Triclinic Ag2Ga2P2BrCl from first principles

This crystal was modelled from AgGaPI (Cc; itself made from AgGaS2 by substitution) by replacing I by Cl, then replacing 50% of the Cl by Br in an ordered pattern.

VASP relaxed the cell in PBE, with PBE PAW potentials (P, Cl, Ga_d, Br, Ag), a 450 eV cutoff, Gaussian smearing of 0.02 eV. That geometry also served for the hybrid HSE06 (VASP).

Computing times, on virtual CPUs of a shared server
Method | k-points | One run
PBE (VASP) | 4×4×5 | 6.1 min on 1 CPU
HSE06 (VASP) | 2×2×3 | 1.8 min on 16 CPUs
One run is the wall time to compute the 8-atom cell from scratch, at fixed geometry with those k-points, plus any analysis of its bands, orbitals and charges, which differs between methods.

The HSE06 k-mesh misses a band edge, which was reached by a step of 0.12 eV along the PBE bands. The formation energy's elemental references include the Br2 molecule and orthorhombic P.

data_Ag2Ga2P2BrCl
_symmetry_space_group_name_H-M 'P1'
_symmetry_Int_Tables_number 1
_cell_length_a 6.764
_cell_length_b 6.812
_cell_length_c 6.873
_cell_angle_alpha 60.8
_cell_angle_beta 76.77
_cell_angle_gamma 65.56
loop_
_atom_site_label
_atom_site_fract_x
_atom_site_fract_y
_atom_site_fract_z
P1 0.8119 0.7652 0.4623
P2 0.5385 0.5119 0.1844
Ga1 0.7078 0.4928 0.4467
Ga2 0.5789 0.136 0.2288
Ag1 0.1757 0.6767 0.3115
Ag2 0.6928 0.7239 0.8326
Br1 0.7836 0.1282 0.8154
Cl1 0.2547 0.1592 0.1744

At 0 K, PBE finds no imaginary vibration at the zone centre.

Property | Method and value
Band gap (eV) | PBE gives 1.92, HSE06 gives 2.90
Formation energy (eV/atom) | PBE gives −0.347
Volume per atom (Å³) | PBE gives 31.44
Bulk modulus (GPa) | PBE gives 13

In PBE the gap is indirect. WC in the program GPAW has no result, as it relaxes the crystal to another structure. Local-orbital WC in the program SIESTA has no result, as its relaxation didn't settle in 14 steps.